Relaxed structures: C34H16

Biaxial strain was applied to C34H16 in the (001) plane. Positive strain is tensile. The atoms and the rest of the lattice relaxed, so that the only stress is the imposed one.

C34H16 (P21/c), -2.25% biaxial strain in the (001) plane, other dimensions held, relaxed in r2SCAN+rVV10:
{"group": "P2_1/c", "cell": {"a": 11.22, "b": 4.969, "c": 15.337, "beta": 90.42}, "sites": [["C", "4e", 0.0091, 0.1048, 0.3329], ["C", "4e", 0.0154, 0.1056, 0.6074], ["C", "4e", 0.0573, 0.5175, 0.4827], ["C", "4e", 0.0779, 0.7236, 0.4194], ["C", "4e", 0.1186, 0.1327, 0.2966], ["C", "4e", 0.1336, 0.1471, 0.5743], ["C", "4e", 0.1537, 0.1489, 0.0111], ["C", "4e", 0.1931, 0.7475, 0.8822], ["C", "4e", 0.2122, 0.547, 0.8177], ["C", "4e", 0.2305, 0.5069, 0.1044], ["C", "4e", 0.27, 0.114, 0.9764], ["C", "4e", 0.2886, 0.5817, 0.4073], ["C", "4e", 0.3228, 0.528, 0.7762], ["C", "4e", 0.3436, 0.0384, 0.5735], ["C", "4e", 0.3634, 0.2316, 0.5097], ["C", "4e", 0.3967, 0.606, 0.3639], ["C", "4e", 0.4134, 0.702, 0.7988], ["H", "4e", 0.0594, 0.7487, 0.1844], ["H", "4e", 0.1364, 0.2054, 0.7514], ["H", "4e", 0.2182, 0.6606, 0.1535], ["H", "4e", 0.3338, 0.1229, 0.2258], ["H", "4e", 0.4177, 0.5761, 0.0998], ["H", "4e", 0.4534, 0.2381, 0.9868], ["H", "4e", 0.4702, 0.0261, 0.8802], ["H", "4e", 0.4985, 0.6893, 0.7663]]}
